Computed properties of Y5AgSe8 (I-4)

Y5AgSe8 was derived from La5AgSe8 (I-4) by replacing La by Y.

VASP relaxed the cell in HSE06, with PBE PAW potentials (Se, Y_sv, Ag), a 450 eV cutoff, Gaussian smearing of 0.02 eV, 25% exact exchange screened at 0.2 1/Å, and energies, forces and stresses corrected to twice the k-points along each axis by r2SCAN's change. A copy was also relaxed with r2SCAN (VASP) and the machine-learned potential PET-MAD-S 1.6.

Computing times, on virtual CPUs of a shared Intel Xeon server
Method | k-points | One run
HSE06 (VASP) | 2×2×2 | 7.5 min on 8 CPUs
r2SCAN (VASP) | 4×4×4 | 88 s on 6 CPUs
mBJ (VASP) | 4×4×4 | 7.1 min on 1 CPU
SCAN0 (VASP) | 2×2×2 | 4 min on 16 CPUs
PET-MAD-S 1.6 | n/a | under 1 s on 1 CPU
One run is the wall time to compute the 14-atom cell from scratch, at fixed geometry with those k-points, plus any analysis of its bands, orbitals and charges, which differs between methods. Semilocal runs correct the energies, forces and stresses of HSE06 (VASP) and SCAN0 (VASP) for a coarse k-mesh, and a single run's time leaves them out.

The HSE06 k-mesh is coarse, which can put its gap about 0.05 eV off.

The crystal is tetragonal (I-4). Its primitive cell in POSCAR format:
Y5AgSe8
1.0
-4.335 4.335 4.3554
4.335 -4.335 4.3554
4.335 4.335 -4.3554
Se Ag Y
8 1 5
Direct
0.3707 0.9839 0.2495
0.8788 0.6293 0.6132
0.7344 0.1212 0.7505
0.0161 0.2656 0.3868
0.8676 0.6095 0.1154
0.2479 0.1324 0.7419
0.4941 0.7521 0.8846
0.3905 0.5059 0.2581
0 0 0
0.25 0.75 0.5
0.6225 0.2325 0.1182
0.4956 0.3775 0.61
0.1144 0.5044 0.8818
0.7675 0.8856 0.39

At 0 K, PET-MAD-S 1.6 finds no imaginary vibration at the zone centre.

Method | Band gap (eV) | Formation energy (eV/atom) | Volume per atom (Å³) | Bulk modulus (GPa)
HSE06 | 2.37 | −1.905 | 23.38 | n/a
r2SCAN | 1.84 | −1.925 | 23.69 | n/a
PET-MAD-S 1.6 | n/a | −1.940 | 23.62 | 54

In HSE06 the gap is indirect; the valence edge is mainly Se p and Ag d; the conduction edge is mainly Y d. SCAN0 typically makes a semiconductor's gap 0.7 eV too wide. The hybrid SCAN0 in the program VASP disagrees on the band gap, giving 3.28 eV. BEEF-vdW in the program VASP has no result, as it relaxes the crystal to another structure.